Relaxed structures: Sr3InO

One point defect at a time was put into Sr3InO: O vacancy; Sr vacancy (9-fold site); In vacancy. The perfect cell has 30 atoms. Its lattice was held, and the atoms relaxed.

Sr3InO (Pmma), relaxed in r2SCAN:
{"group": "Pmma", "cell": {"a": 9.382, "b": 3.981, "c": 9.02}, "sites": [["In", "2e", 0.25, 0, 0.4022], ["O", "2f", 0.25, 0.5, 0.8597], ["Sr", "2e", 0.25, 0, 0.0077], ["Sr", "4j", 0.055, 0.5, 0.693]]}

Sr3InO (Pmma), relaxed in PBEsol:
{"group": "Pmma", "cell": {"a": 9.235, "b": 3.923, "c": 8.94}, "sites": [["In", "2e", 0.25, 0, 0.4114], ["O", "2f", 0.25, 0.5, 0.8626], ["Sr", "2e", 0.25, 0, 0.0112], ["Sr", "4j", 0.0537, 0.5, 0.6955]]}

A neutral O vacancy in Sr3InO (Pmma), 30-atom cell, relaxed in r2SCAN:
{"group": "Pmm2", "cell": {"a": 9.382, "b": 11.942, "c": 9.02}, "sites": [["In", "1b", 0, 0.5, 0.4071], ["In", "1d", 0.5, 0.5, 0.5987], ["In", "2g", 0, 0.1645, 0.4226], ["In", "2h", 0.5, 0.1695, 0.5805], ["O", "1c", 0.5, 0, 0.1301], ["O", "2g", 0, 0.3368, 0.8681], ["O", "2h", 0.5, 0.3321, 0.1391], ["Sr", "1b", 0, 0.5, 0.0158], ["Sr", "1d", 0.5, 0.5, 0.9948], ["Sr", "2e", 0.217, 0, 0.6767], ["Sr", "2e", 0.3012, 0, 0.2866], ["Sr", "2g", 0, 0.18, 0.0228], ["Sr", "2h", 0.5, 0.167, 0.9852], ["Sr", "4i", 0.1942, 0.3308, 0.6986], ["Sr", "4i", 0.3061, 0.3328, 0.3082]]}

A neutral O vacancy in Sr3InO (Pmma), 30-atom cell, relaxed in PBEsol:
{"group": "Pmm2", "cell": {"a": 9.235, "b": 11.769, "c": 8.94}, "sites": [["In", "1b", 0, 0.5, 0.4143], ["In", "1d", 0.5, 0.5, 0.5908], ["In", "2g", 0, 0.1648, 0.4268], ["In", "2h", 0.5, 0.1686, 0.5761], ["O", "1c", 0.5, 0, 0.1295], ["O", "2g", 0, 0.3362, 0.8697], ["O", "2h", 0.5, 0.3323, 0.1372], ["Sr", "1b", 0, 0.5, 0.0186], ["Sr", "1d", 0.5, 0.5, 0.9914], ["Sr", "2e", 0.2155, 0, 0.6798], ["Sr", "2e", 0.3003, 0, 0.2879], ["Sr", "2g", 0, 0.1789, 0.024], ["Sr", "2h", 0.5, 0.1671, 0.9836], ["Sr", "4i", 0.1956, 0.3312, 0.6995], ["Sr", "4i", 0.3045, 0.3331, 0.3061]]}

A neutral Sr vacancy (9-fold site) in Sr3InO (Pmma), 30-atom cell, relaxed in r2SCAN:
{"group": "Pmm2", "cell": {"a": 9.382, "b": 11.942, "c": 9.02}, "sites": [["In", "1a", 0, 0, 0.4105], ["In", "1c", 0.5, 0, 0.5893], ["In", "2g", 0, 0.3379, 0.4006], ["In", "2h", 0.5, 0.3335, 0.6018], ["O", "1b", 0, 0.5, 0.8679], ["O", "1d", 0.5, 0.5, 0.1452], ["O", "2g", 0, 0.2128, 0.8228], ["O", "2h", 0.5, 0.1634, 0.1389], ["Sr", "1c", 0.5, 0, 0.9882], ["Sr", "2f", 0.1923, 0.5, 0.7023], ["Sr", "2f", 0.3065, 0.5, 0.3159], ["Sr", "2g", 0, 0.334, 0.0151], ["Sr", "2h", 0.5, 0.3342, 0.9975], ["Sr", "4i", 0.1957, 0.1676, 0.6933], ["Sr", "4i", 0.3024, 0.166, 0.3062]]}

A neutral Sr vacancy (9-fold site) in Sr3InO (Pmma), 30-atom cell, relaxed in PBEsol:
{"group": "Pmm2", "cell": {"a": 9.235, "b": 11.769, "c": 8.94}, "sites": [["In", "1a", 0, 0, 0.4189], ["In", "1c", 0.5, 0, 0.5821], ["In", "2g", 0, 0.3382, 0.4094], ["In", "2h", 0.5, 0.3339, 0.5936], ["O", "1b", 0, 0.5, 0.8716], ["O", "1d", 0.5, 0.5, 0.1422], ["O", "2g", 0, 0.213, 0.8247], ["O", "2h", 0.5, 0.1638, 0.1366], ["Sr", "1c", 0.5, 0, 0.9854], ["Sr", "2f", 0.1937, 0.5, 0.7054], ["Sr", "2f", 0.3051, 0.5, 0.3129], ["Sr", "2g", 0, 0.3336, 0.0188], ["Sr", "2h", 0.5, 0.3342, 0.9938], ["Sr", "4i", 0.1978, 0.1673, 0.6958], ["Sr", "4i", 0.3008, 0.166, 0.3037]]}

A neutral In vacancy in Sr3InO (Pmma), 30-atom cell, relaxed in r2SCAN:
{"group": "Pmm2", "cell": {"a": 9.382, "b": 11.942, "c": 9.02}, "sites": [["In", "1c", 0.5, 0, 0.5858], ["In", "2g", 0, 0.3404, 0.4065], ["In", "2h", 0.5, 0.3372, 0.5949], ["O", "1b", 0, 0.5, 0.8621], ["O", "1d", 0.5, 0.5, 0.1395], ["O", "2g", 0, 0.1645, 0.8516], ["O", "2h", 0.5, 0.1698, 0.1432], ["Sr", "1a", 0, 0, 0.0015], ["Sr", "1c", 0.5, 0, 0.9971], ["Sr", "2f", 0.1949, 0.5, 0.6944], ["Sr", "2f", 0.3052, 0.5, 0.3065], ["Sr", "2g", 0, 0.3321, 0.0063], ["Sr", "2h", 0.5, 0.3341, 0.9915], ["Sr", "4i", 0.2045, 0.1714, 0.701], ["Sr", "4i", 0.3033, 0.1682, 0.3023]]}

A neutral In vacancy in Sr3InO (Pmma), 30-atom cell, relaxed in PBEsol:
{"group": "Pmm2", "cell": {"a": 9.235, "b": 11.769, "c": 8.94}, "sites": [["In", "1c", 0.5, 0, 0.582], ["In", "2g", 0, 0.3404, 0.4151], ["In", "2h", 0.5, 0.3371, 0.5866], ["O", "1b", 0, 0.5, 0.8649], ["O", "1d", 0.5, 0.5, 0.1369], ["O", "2g", 0, 0.1645, 0.8555], ["O", "2h", 0.5, 0.1694, 0.1412], ["Sr", "1a", 0, 0, 0.0054], ["Sr", "1c", 0.5, 0, 0.994], ["Sr", "2f", 0.1964, 0.5, 0.6969], ["Sr", "2f", 0.3034, 0.5, 0.3037], ["Sr", "2g", 0, 0.3325, 0.0096], ["Sr", "2h", 0.5, 0.334, 0.9886], ["Sr", "4i", 0.2043, 0.1711, 0.7015], ["Sr", "4i", 0.3017, 0.1678, 0.3012]]}
